Computed properties of BaAu2Bi4 (Cmmm)

The starting structure is a calculated one from the Alexandria database (agm003462017).

How was it computed?
VASP relaxed the cell in r2SCAN+D3(BJ), with PBE PAW potentials (Ba_sv_GW, Au, Bi_d), a 520 eV cutoff, Gaussian smearing of 0.1 eV.

Computing times, on virtual CPUs of a shared Intel Xeon server
Method | k-points | One run
r2SCAN+D3(BJ) (VASP) | 9×8×8 | not given
r2SCAN+D3(BJ) (GPAW) | 9×8×8 | 12 min on 8 CPUs
rMS-RPBEl (VASP) | 9×8×8 | not given
One run is the wall time to compute the 7-atom cell from scratch, at fixed geometry with those k-points, plus any analysis of its bands, orbitals and charges, which differs between methods.

The density of states is a broadened average over interpolated bands, and can be 20% or more from the value at the Fermi level itself.

Where are the atoms?
The crystal is orthorhombic (Cmmm). Its primitive cell in fractional coordinates:
a, b, c = 4.651, 4.704, 9.739 Å; α, β, γ = 76.03°, 90°, 90°
Ba 0 0 0
Au 0.5 0.5716 0.8567
Au 0.5 0.4284 0.1433
Bi 0 0.67 0.66
Bi 0 0.33 0.34
Bi 0.5 0.8343 0.3315
Bi 0.5 0.1657 0.6685

What does the calculation predict?
Property | r2SCAN+D3(BJ)
Formation energy (eV/atom) | −0.324
Volume per atom (Å³) | 29.54
Density of states at E_F (states/eV per atom) | 0.45

It has no band gap in r2SCAN+D3(BJ).